Fe8CoNi (P3m1)

The starting structure is that of Fe (P6_3/mmc), with 1/10 of the Fe replaced by Ni and 1/10 of the Fe replaced by Co in one ordered arrangement.

Method
PBEsol: plane-wave DFT (our DFT code), gave the structure
MACE-MPA-0: machine-learned potential, relaxed for itself
r2SCAN: meta-GGA DFT (VASP), at the PBEsol geometry

Computing times, on virtual CPUs of a shared AMD EPYC server
Method | k-points | One run
PBEsol (our DFT code) | 15×15×2 | 2.9 min on 2 CPUs
r2SCAN (VASP) | 15×15×2 | not given
MACE-MPA-0 | n/a | under 1 s on 1 CPU
One run is the wall time to compute the 10-atom cell from scratch, at fixed geometry with those k-points, plus any analysis of its bands, orbitals and charges, which differs between methods.

The density of states is a broadened average over interpolated bands, and can be 20% or more from the value at the Fermi level itself. Bulk Fe8CoNi was computed with parallel spins. At its relaxed geometry under PBEsol, one antiparallel start ends within 15 meV per magnetic atom, so the true order is left open.

Structure
The crystal is trigonal (P3m1). Its primitive cell in POSCAR format:
Fe8CoNi
1.0
2.4325 0 0
-1.2163 2.1066 0
0 0 19.4183
Fe Co Ni
8 1 1
Direct
0.3333 0.6667 0.0541
0.6667 0.3333 0.152
0.3333 0.6667 0.2512
0.6667 0.3333 0.3503
0.3333 0.6667 0.4489
0.6667 0.3333 0.5482
0.3333 0.6667 0.6472
0.6667 0.3333 0.7454
0.6667 0.3333 0.9534
0.3333 0.6667 0.8492

Stability
At 0 K, MACE-MPA-0 finds no imaginary vibration at the zone centre.

Properties
Formation energy (eV/atom): PBEsol gives −0.001, MACE-MPA-0 gives 0.109
Bulk modulus (GPa): MACE-MPA-0 gives 63
Density of states within 0.4 eV of E_F (states/eV per atom): PBEsol gives 1.31, r2SCAN gives 0.94

The force field EAM disagrees on the bulk modulus, giving 115 GPa. WC in the program GPAW has no result, as it didn't converge within the allowed steps. r2SCAN-L in the program VASP has no result, as it failed a test of convergence.